Relaxed structures: Ga5AlN6

One point defect at a time was put into Ga5AlN6: N vacancy (site 6 of 6); O interstitial. The perfect cell has 24 atoms. Its lattice was held, and the atoms relaxed.

Ga5AlN6 (Pm), relaxed in SOGGA (VASP):
{"group": "Pm", "cell": {"a": 5.468, "b": 3.159, "c": 7.735, "beta": 90.05}, "sites": [["Al", "1b", 0.8328, 0.5, 0.6664], ["Ga", "1a", 0.3336, 0, 0.6665], ["Ga", "1a", 0.6676, 0, 0.3357], ["Ga", "1a", 0.9987, 0, 0.9978], ["Ga", "1b", 0.1659, 0.5, 0.3333], ["Ga", "1b", 0.5012, 0.5, 0.0002], ["N", "1a", 0.3336, 0, 0.9171], ["N", "1a", 0.6734, 0, 0.5877], ["N", "1a", 0.9995, 0, 0.2484], ["N", "1b", 0.1601, 0.5, 0.5848], ["N", "1b", 0.5006, 0.5, 0.2513], ["N", "1b", 0.8329, 0.5, 0.9108]]}

A neutral N vacancy (site 6 of 6) in Ga5AlN6 (Pm), 24-atom cell, relaxed in r2SCAN (our DFT code):
23
Lattice="5.4824 -3.1654 0.0015 -5.4824 -3.1654 -0.0015 -0.0022 -3.1654 -7.7554" pbc="T T T"
Ga 2.732 -7.909 -7.751
Ga 2.732 -4.753 -7.751
Ga -0.009 -6.331 -7.678
N -2.747 -4.747 -5.805
N 2.736 -4.749 -5.803
N 0.008 -3.165 -5.834
Ga -0.881 -7.879 -5.214
Ga 1.783 -6.331 -5.166
Ga -0.881 -4.783 -5.214
Ga 1.822 -3.165 -5.145
N 1.78 -6.331 -3.184
N -0.87 -4.756 -3.24
N 4.613 -4.74 -3.239
N 1.785 -3.165 -3.19
Ga -1.831 -6.331 -2.595
Al 0.911 -4.74 -2.581
Ga -1.82 -3.165 -2.606
Al 0.911 -1.591 -2.581
N 0.906 -4.735 -0.677
N 0.906 -1.596 -0.677
N -1.824 -3.165 -0.636
N 3.654 -3.165 -0.649
Ga 0.004 -6.331 -0.016

A neutral N vacancy (site 6 of 6) in Ga5AlN6 (Pm), 24-atom cell, relaxed in PBEsol (our DFT code):
23
Lattice="5.4827 -3.1673 0.0019 -5.4827 -3.1673 -0.0019 -0.0026 -3.1673 -7.7557" pbc="T T T"
Ga 2.732 -7.914 -7.752
Ga 2.732 -4.755 -7.752
Ga -0.009 -6.335 -7.674
N -2.747 -4.75 -5.806
N 2.735 -4.752 -5.804
N 0.007 -3.167 -5.833
Ga -0.881 -7.88 -5.215
Ga 1.78 -6.335 -5.168
Ga -0.881 -4.789 -5.215
Ga 1.822 -3.167 -5.146
N 1.782 -6.335 -3.186
N -0.872 -4.76 -3.242
N 4.611 -4.742 -3.24
N 1.787 -3.167 -3.191
Ga -1.831 -6.335 -2.595
Al 0.911 -4.743 -2.581
Ga -1.819 -3.167 -2.608
Al 0.911 -1.592 -2.581
N 0.906 -4.738 -0.673
N 0.906 -1.597 -0.673
N -1.823 -3.167 -0.636
N 3.654 -3.167 -0.649
Ga 0.004 -6.335 -0.015

A neutral N vacancy (site 6 of 6) in Ga5AlN6 (Pm), 24-atom cell, relaxed in SOGGA (VASP):
23
Lattice="5.4684 -3.1588 0.0023 -5.4684 -3.1588 -0.0023 -0.0033 -3.1588 -7.7352" pbc="T T T"
Ga 2.724 -7.893 -7.731
Ga 2.724 -4.742 -7.731
Ga -0.011 -6.318 -7.647
N -2.74 -4.738 -5.791
N 2.728 -4.739 -5.789
N 0.006 -3.159 -5.817
Ga -0.878 -7.858 -5.202
Ga 1.775 -6.318 -5.154
Ga -0.878 -4.777 -5.202
Ga 1.817 -3.159 -5.133
N 1.779 -6.318 -3.179
N -0.871 -4.748 -3.236
N 4.597 -4.729 -3.234
N 1.784 -3.159 -3.184
Ga -1.826 -6.318 -2.589
Al 0.908 -4.73 -2.573
Ga -1.814 -3.159 -2.603
Al 0.908 -1.588 -2.573
N 0.903 -4.724 -0.668
N 0.903 -1.594 -0.668
N -1.818 -3.159 -0.635
N 3.644 -3.159 -0.648
Ga 0.003 -6.318 -0.015

A neutral O interstitial in Ga5AlN6 (Pm), 24-atom cell, relaxed in r2SCAN (our DFT code):
25
Lattice="5.4824 -3.1654 0.0015 -5.4824 -3.1654 -0.0015 -0.0022 -3.1654 -7.7554" pbc="T T T"
Ga -0.067 -9.439 -7.714
N 2.78 -4.794 -5.89
N -2.717 -4.736 -5.86
N 0.02 -6.329 -5.838
N -0.008 -3.15 -5.802
Ga -3.627 -6.353 -5.346
Ga -0.897 -7.897 -5.178
Ga 1.839 -6.338 -5.166
Ga -0.893 -4.754 -5.188
N 2.14 -3.592 -3.52
N 4.634 -4.754 -3.252
N 1.819 -6.389 -3.198
N -0.828 -4.748 -3.249
Ga -1.713 -6.338 -2.64
Al 0.951 -4.781 -2.58
Ga -1.785 -3.17 -2.61
O 1.277 -2.988 -2.5
Al -4.704 -4.525 -2.442
N 0.902 -4.781 -0.67
N -1.813 -3.159 -0.674
N 3.622 -3.15 -0.714
N 0.847 -1.485 -0.582
Ga -2.766 -4.738 -0.063
Ga 2.736 -4.74 -0.047
Ga 0.019 -3.157 -0.03

A neutral O interstitial in Ga5AlN6 (Pm), 24-atom cell, relaxed in PBEsol (our DFT code):
25
Lattice="5.4827 -3.1673 0.0019 -5.4827 -3.1673 -0.0019 -0.0026 -3.1673 -7.7557" pbc="T T T"
Ga 5.411 -6.28 -7.711
N 2.776 -4.792 -5.89
N -2.719 -4.736 -5.863
N 0.019 -6.333 -5.839
N -0.012 -3.151 -5.801
Ga -3.631 -6.352 -5.344
Ga -0.901 -7.9 -5.182
Ga 1.838 -6.339 -5.169
Ga -0.895 -4.757 -5.19
N 2.137 -3.587 -3.514
N -0.826 -4.75 -3.251
N 4.636 -4.762 -3.257
N 1.826 -6.393 -3.204
Ga -1.708 -6.344 -2.643
Al 0.953 -4.791 -2.579
Ga -1.782 -3.174 -2.61
O 1.292 -2.989 -2.484
Al -4.703 -4.524 -2.442
N 0.9 -4.788 -0.668
N -1.815 -3.163 -0.675
N 3.621 -3.152 -0.716
N 0.845 -1.489 -0.578
Ga -2.769 -4.742 -0.064
Ga 2.735 -4.744 -0.049
Ga 0.017 -3.162 -0.031

A neutral O interstitial in Ga5AlN6 (Pm), 24-atom cell, relaxed in SOGGA (VASP):
25
Lattice="5.4684 -3.1588 0.0023 -5.4684 -3.1588 -0.0023 -0.0033 -3.1588 -7.7352" pbc="T T T"
Ga 5.392 -6.263 -7.688
N 2.767 -4.777 -5.875
N 0.017 -6.316 -5.824
N -2.713 -4.721 -5.849
N -0.016 -3.142 -5.785
Ga -3.626 -6.331 -5.333
Ga -0.901 -7.877 -5.169
Ga 1.832 -6.32 -5.157
Ga -0.895 -4.744 -5.177
N 2.133 -3.578 -3.51
N 1.826 -6.377 -3.199
N 4.625 -4.753 -3.25
N -0.824 -4.738 -3.244
Ga -1.703 -6.328 -2.637
Al 0.953 -4.779 -2.573
Ga -1.776 -3.166 -2.604
O 1.303 -2.98 -2.461
Al -4.691 -4.509 -2.433
N 0.896 -4.778 -0.663
N -1.811 -3.155 -0.674
N 3.61 -3.145 -0.716
N 0.84 -1.485 -0.57
Ga -2.763 -4.73 -0.065
Ga 2.727 -4.732 -0.05
Ga 0.016 -3.155 -0.031
